Zr4Ti3VAs4 (C2/m)

Zr4Ti3VAs4 was derived from ZrTiAs (I4/mmm) by replacing 25% of the Ti by V in an ordered pattern.

The DFT code relaxed the cell in r2SCAN, with the DFT code's soft PAW datasets, plane waves to 500 eV, Gaussian smearing of 0.1 eV. A copy was also relaxed with PBEsol and the machine-learned potential PET-MAD-S 1.6.

Computing times, on virtual CPUs of a shared AMD EPYC server
Method | k-points | One run
r2SCAN | 6×6×6 | 2.3 min on 1 CPU
PBEsol | 6×6×6 | 75 s on 1 CPU
PET-MAD-S 1.6 | n/a | under 1 s on 1 CPU
One run is the wall time to compute the 12-atom cell from scratch, at fixed geometry with those k-points, plus any analysis of its bands, orbitals and charges, which differs between methods.

The density of states is a broadened average over interpolated bands, and can be 20% or more from the value at the Fermi level itself.

The crystal is monoclinic (C2/m). Its primitive cell in fractional coordinates:
a, b, c = 5.336, 5.336, 7.814 Å; α, β, γ = 109.96°, 89.87°, 90.37°
V 0.75 0.25 0
Ti 0.25 0.75 0
Ti 0.25 0.25 0
Ti 0.75 0.75 0
As 0.9986 0.3696 0.7429
As 0.5014 0.8733 0.7429
As 0.5014 0.1304 0.2571
As 0.9986 0.6267 0.2571
Zr 0.9998 0.1778 0.3554
Zr 0.5002 0.6777 0.3554
Zr 0.5002 0.3222 0.6446
Zr 0.9998 0.8223 0.6446

Property | Method and value
Formation energy (eV/atom) | r2SCAN gives −1.085, PBEsol gives −1.037, PET-MAD-S 1.6 gives −1.088
Volume per atom (Å³) | r2SCAN gives 17.43, PBEsol gives 16.93, PET-MAD-S 1.6 gives 17.54
Bulk modulus (GPa) | PBEsol gives 154, PET-MAD-S 1.6 gives 122
Density of states within 0.4 eV of E_F (states/eV per atom) | r2SCAN gives 0.51, PBEsol gives 0.57
Shear modulus (GPa) | PBEsol gives 80, PET-MAD-S 1.6 gives 59
Debye temperature from elasticity (K) | PBEsol gives 437, PET-MAD-S 1.6 gives 378

It has no band gap in r2SCAN, and the states at the Fermi level are mainly Ti d and Zr d.

At 0 K, r2SCAN finds no imaginary vibration at the zone centre. Its r2SCAN energy of mixing from ZrTiAs and ZrVAs in the I4/mmm structure is −4 meV/atom.